Relaxed structures: P3N5

In P3N5, one P atom in 12 (4-fold site) was replaced by Si or Ge. All runs used one cell of 32 atoms, in which the atoms and the lattice relaxed.

Si substituting for P (4-fold site) in P3N5 (Imm2), 1 in 12, relaxed in r2SCAN (VASP):
32
Lattice="4.4403 -5.2491 0.0022 -4.44 -5.2488 0.0002 2.2185 1.3136 -6.4492" pbc="T T T"
N 4.404 -5.228 -6.436
P 3.535 -3.934 -6.447
N 4.416 -2.646 -6.444
N 2.563 -6.57 -5.111
N -1.874 -3.935 -5.063
N 2.54 -3.931 -5.117
N 2.589 -1.306 -5.104
P 2.023 -7.884 -4.085
P 2 -5.253 -4.112
P 2.017 -2.619 -4.104
P 2.032 0.013 -4.091
N 1.017 -9.183 -3.504
N 1.015 -6.566 -3.535
N 1.012 -3.936 -3.538
N 1.024 -1.309 -3.548
N 3.23 -5.248 -2.953
N -1.2 -5.251 -2.898
N -1.196 -2.615 -2.899
N 3.235 -2.629 -2.911
P 4.226 -3.949 -2.35
P -0.197 -1.298 -2.36
P -0.205 -6.568 -2.343
P -0.195 -3.931 -2.339
N 0.318 -0.004 -1.372
N 0.343 -7.873 -1.335
N 0.347 -5.248 -1.342
N 0.369 -2.621 -1.343
P 1.363 -7.879 0.001
N -2.138 -6.626 -0.004
Si -3.044 -5.25 -0.002
N -2.149 -3.867 -0.012
P 1.378 -2.619 0.001

Si substituting for P (4-fold site) in P3N5 (Imm2), 1 in 12, relaxed in PBEsol (VASP):
32
Lattice="4.4302 -5.263 0.0038 -4.4297 -5.2626 -0.0015 2.211 1.317 -6.445" pbc="T T T"
N 4.429 -5.242 -6.434
N 2.567 -6.588 -5.106
N -1.862 -3.945 -5.062
N 2.544 -3.942 -5.112
N 2.592 -1.309 -5.099
P 2 -7.904 -4.09
P 1.977 -5.267 -4.118
P 1.994 -2.626 -4.11
P 2.01 0.013 -4.096
N 0.999 -1.312 -3.557
N 0.993 -9.207 -3.513
N 0.99 -6.584 -3.544
N 0.986 -3.946 -3.547
N -1.22 -5.264 -2.885
N 3.199 -5.263 -2.937
N -1.216 -2.622 -2.886
N 3.204 -2.637 -2.896
P -0.224 -6.585 -2.331
P 4.198 -3.96 -2.338
P -0.214 -3.941 -2.328
P -0.215 -1.302 -2.349
N 0.324 -0.004 -1.369
N 0.351 -7.896 -1.334
N 0.354 -5.263 -1.342
N 0.376 -2.626 -1.343
P 1.379 -7.901 0
N -2.091 -6.643 -0.006
Si -3.015 -5.264 -0.004
P 1.332 -5.261 0.002
N 2.23 -3.97 0.002
N -2.103 -3.878 -0.017
P 1.394 -2.624 0

Si substituting for P (4-fold site) in P3N5 (Imm2), 1 in 12, relaxed in LDA (CP2K):
32
Lattice="4.3789 -5.2421 -0.0009 -4.3783 -5.2416 0.0029 2.192 1.3116 -6.3883" pbc="T T T"
P 3.579 -6.56 -6.386
N 0.145 -5.3 -6.384
N 4.41 -5.224 -6.375
P 3.536 -3.929 -6.386
N 4.42 -2.64 -6.383
P 3.594 -1.301 -6.387
N 2.551 -6.561 -5.062
N 2.532 -3.927 -5.068
N 2.575 -1.304 -5.055
N -1.829 -3.93 -5.017
P 1.964 -7.873 -4.069
P 1.94 -5.247 -4.097
P 1.957 -2.616 -4.089
P 1.973 0.013 -4.074
N 0.965 -9.171 -3.497
N 0.962 -6.559 -3.527
N 0.958 -3.93 -3.533
N 0.972 -1.306 -3.539
N 3.145 -5.242 -2.9
N 3.151 -2.626 -2.861
N -1.222 -5.243 -2.845
N -1.216 -2.612 -2.85
P -0.233 -6.56 -2.3
P -0.222 -3.925 -2.298
P 4.137 -3.944 -2.31
P -0.223 -1.296 -2.318
N 0.336 -0.003 -1.356
N 0.363 -7.865 -1.324
N 0.369 -5.242 -1.335
N 0.387 -2.615 -1.334
Si -2.956 -5.243 0.002
N -2.058 -3.867 -0.004

Ge substituting for P (4-fold site) in P3N5 (Imm2), 1 in 12, relaxed in r2SCAN (VASP):
32
Lattice="4.4536 -5.268 0.0032 -4.4508 -5.2656 0.0003 2.2237 1.3183 -6.4728" pbc="T T T"
P 3.523 -3.945 -6.469
N 4.416 -2.672 -6.461
P 3.619 -1.323 -6.471
N 4.394 -5.231 -6.449
N 2.569 -6.609 -5.129
N 2.522 -3.939 -5.145
N 2.611 -1.299 -5.116
N -1.913 -3.949 -5.042
P 2.02 -7.913 -4.081
P 1.992 -5.273 -4.14
P 2.018 -2.626 -4.125
P 2.034 0.012 -4.09
N 1.004 -3.949 -3.555
N 1.024 -1.314 -3.568
N 1.02 -9.213 -3.485
N 1.013 -6.59 -3.545
N 3.233 -5.266 -3.006
N -1.21 -5.27 -2.892
N -1.202 -2.62 -2.899
N 3.238 -2.641 -2.924
P 4.217 -3.965 -2.371
P -0.209 -1.303 -2.385
P -0.209 -6.591 -2.346
P -0.192 -3.941 -2.34
N 0.348 -5.265 -1.35
N 0.389 -2.621 -1.354
N 0.252 -0.008 -1.401
N 0.343 -7.905 -1.34
P 1.368 -7.893 0.001
N -2.037 -6.726 -0.004
Ge -2.996 -5.268 -0.006
N -2.06 -3.797 -0.024

Ge substituting for P (4-fold site) in P3N5 (Imm2), 1 in 12, relaxed in PBEsol (VASP):
32
Lattice="4.4398 -5.2808 0.0047 -4.4373 -5.2787 -0.0007 2.215 1.3219 -6.4624" pbc="T T T"
N 4.443 -2.676 -6.453
N 4.421 -5.245 -6.438
N 2.571 -6.625 -5.119
N 2.526 -3.949 -5.135
N 2.615 -1.302 -5.105
N -1.897 -3.958 -5.038
P 1.995 -7.931 -4.083
P 1.963 -5.286 -4.144
P 1.992 -2.632 -4.128
P 2.009 0.012 -4.092
N 0.983 -6.607 -3.552
N 0.974 -3.958 -3.564
N 0.996 -1.316 -3.576
N 0.991 -9.236 -3.496
N 3.197 -5.28 -2.984
N -1.233 -5.282 -2.871
N -1.223 -2.627 -2.881
N 3.201 -2.647 -2.904
P 4.184 -3.974 -2.355
P -0.227 -1.306 -2.372
P -0.23 -6.608 -2.33
P -0.213 -3.95 -2.325
N 0.398 -2.625 -1.353
N 0.261 -0.008 -1.393
N 0.353 -7.927 -1.338
N 0.359 -5.278 -1.349
P 1.385 -7.915 0
N -1.989 -6.74 -0.005
Ge -2.962 -5.281 -0.008
P 1.318 -5.276 0.003
N -2.012 -3.81 -0.028
P 1.412 -2.645 0.002

Ge substituting for P (4-fold site) in P3N5 (Imm2), 1 in 12, relaxed in LDA (CP2K):
32
Lattice="4.3885 -5.2585 0.0015 -4.3857 -5.2561 0.0021 2.1936 1.316 -6.4029" pbc="T T T"
N 4.401 -5.227 -6.381
P 3.526 -3.938 -6.4
N 4.419 -2.661 -6.393
P 3.61 -1.316 -6.4
N 2.555 -6.595 -5.072
N 2.517 -3.934 -5.086
N 2.594 -1.298 -5.059
N -1.859 -3.941 -4.995
P 1.959 -7.898 -4.061
P 1.928 -5.264 -4.117
P 1.955 -2.621 -4.103
P 1.972 0.012 -4.069
N 0.969 -1.31 -3.553
N 0.962 -9.197 -3.483
N 0.958 -6.579 -3.532
N 0.946 -3.94 -3.546
N 3.142 -5.258 -2.938
N 3.149 -2.635 -2.868
N -1.234 -5.259 -2.834
N -1.224 -2.616 -2.846
P -0.24 -6.58 -2.298
P 4.126 -3.958 -2.325
P -0.223 -3.933 -2.294
P -0.235 -1.3 -2.337
N 0.283 -0.006 -1.38
N 0.363 -7.893 -1.327
N 0.371 -5.256 -1.34
N 0.403 -2.615 -1.342
P 1.394 -7.884 0.001
N -1.959 -6.697 0.003
Ge -2.912 -5.258 -0.002
N -1.979 -3.808 -0.018
